Relaxed structures: GeSiC2

One point defect at a time was put into GeSiC2: C vacancy (next to 4 Ge); Ge-on-C antisite (next to 4 Si); C-on-Si antisite (site 2 of 2). The perfect cell has 32 atoms. Its lattice was held, and the atoms relaxed.

A neutral C vacancy (next to 4 Ge) in GeSiC2 (P3m1), 32-atom cell, spin-polarized, relaxed in PBEsol (GPAW):
{"group": "P3m1", "cell": {"a": 6.317, "c": 10.356}, "sites": [["C", "1a", 0, 0, 0.0008], ["C", "1b", "1/3", "2/3", 0.7592], ["C", "1c", "2/3", "1/3", 0.2414], ["C", "3d", 0.167, 0.3341, 0.2407], ["C", "3d", 0.3331, 0.1666, 0.7586], ["C", "3d", 0.5001, 0.0002, 0.0003], ["C", "3d", 0.5007, 0.0015, 0.5022], ["Ge", "1a", 0, 0, 0.6857], ["Ge", "1c", "2/3", "1/3", 0.434], ["Ge", "3d", 0.1645, 0.3291, 0.4345], ["Ge", "3d", 0.5002, 0.0003, 0.693], ["Si", "1a", 0, 0, 0.1831], ["Si", "1b", "1/3", "2/3", 0.9418], ["Si", "3d", 0.0002, 0.5001, 0.1833], ["Si", "3d", 0.3329, 0.1664, 0.9409]]}

A neutral Ge-on-C antisite (next to 4 Si) in GeSiC2 (P3m1), 32-atom cell, relaxed in PBEsol (GPAW):
{"group": "P3m1", "cell": {"a": 6.317, "c": 10.356}, "sites": [["C", "1a", 0, 0, 0.5016], ["C", "1b", "1/3", "2/3", 0.7561], ["C", "1c", "2/3", "1/3", 0.2404], ["C", "3d", 0.0013, 0.5006, 0.9998], ["C", "3d", 0.1701, 0.3402, 0.2478], ["C", "3d", 0.3395, 0.1698, 0.7527], ["C", "3d", 0.5007, 0.0014, 0.5005], ["Ge", "1a", 0, 0, 0.0049], ["Ge", "1a", 0, 0, 0.6939], ["Ge", "1c", "2/3", "1/3", 0.4333], ["Ge", "3d", 0.0003, 0.5001, 0.6874], ["Ge", "3d", 0.1686, 0.3372, 0.4377], ["Si", "1a", 0, 0, 0.2133], ["Si", "1b", "1/3", "2/3", 0.9384], ["Si", "3d", 0.3683, 0.1841, 0.9324], ["Si", "3d", 0.5, 0, 0.1837]]}

A neutral C-on-Si antisite (site 2 of 2) in GeSiC2 (P3m1), 32-atom cell, relaxed in PBEsol (GPAW):
{"group": "P3m1", "cell": {"a": 6.317, "c": 10.356}, "sites": [["C", "1a", 0, 0, 0.0218], ["C", "1a", 0, 0, 0.1799], ["C", "1a", 0, 0, 0.503], ["C", "1b", "1/3", "2/3", 0.7588], ["C", "1c", "2/3", "1/3", 0.2404], ["C", "3d", 0, 0.5, 0.0003], ["C", "3d", 0.0012, 0.5006, 0.4986], ["C", "3d", 0.1514, 0.3028, 0.2349], ["C", "3d", 0.3313, 0.1656, 0.7615], ["Ge", "1a", 0, 0, 0.6924], ["Ge", "1c", "2/3", "1/3", 0.4335], ["Ge", "3d", 0.0002, 0.5001, 0.6919], ["Ge", "3d", 0.1638, 0.3276, 0.4309], ["Si", "1b", "1/3", "2/3", 0.9412], ["Si", "3d", 0.331, 0.1655, 0.9457], ["Si", "3d", 0.5021, 0.0042, 0.1819]]}
